Relaxed structures: CuSe

Sheets with different numbers of (001) layers were taken from layered CuSe, stacked as in the bulk. Each sheet stands free in vacuum, and its atoms and in-plane lattice relaxed.

A sheet of CuSe (P4/nmm), 1 layer, unstable to distortion according to a learned potential, relaxed in PBE+D3(BJ) (VASP):
4
Lattice="3.6185 0 0 0 3.6185 0 0 0 16.1311" pbc="T T F"
Se 1.809 0 6.433
Cu 0 0 8.066
Cu 1.809 1.809 8.066
Se 0 1.809 9.698

A sheet of CuSe (P4/nmm), 3 layers, relaxed in PBE+D3(BJ) (VASP):
12
Lattice="3.6854 0 0 0 3.6854 0 0 0 26.6054" pbc="T T F"
Se 1.843 0 6.439
Cu 0 0 8.014
Cu 1.843 1.843 8.014
Se 0 1.843 9.609
Se 1.843 0 11.727
Cu 0 0 13.303
Cu 1.843 1.843 13.303
Se 0 1.843 14.878
Se 1.843 0 16.996
Cu 0 0 18.592
Cu 1.843 1.843 18.592
Se 0 1.843 20.167

A sheet of CuSe (P4/nmm), 4 layers, relaxed in PBE+D3(BJ) (VASP):
16
Lattice="3.6928 0 0 0 3.6928 0 0 0 31.8426" pbc="T T F"
Se 1.846 0 6.432
Cu 0 0 8.003
Cu 1.846 1.846 8.003
Se 0 1.846 9.595
Se 1.846 0 11.715
Cu 0 0 13.286
Cu 1.846 1.846 13.286
Se 0 1.846 14.855
Se 1.846 0 16.988
Cu 0 0 18.556
Cu 1.846 1.846 18.556
Se 0 1.846 20.128
Se 1.846 0 22.247
Cu 0 0 23.839
Cu 1.846 1.846 23.839
Se 0 1.846 25.411
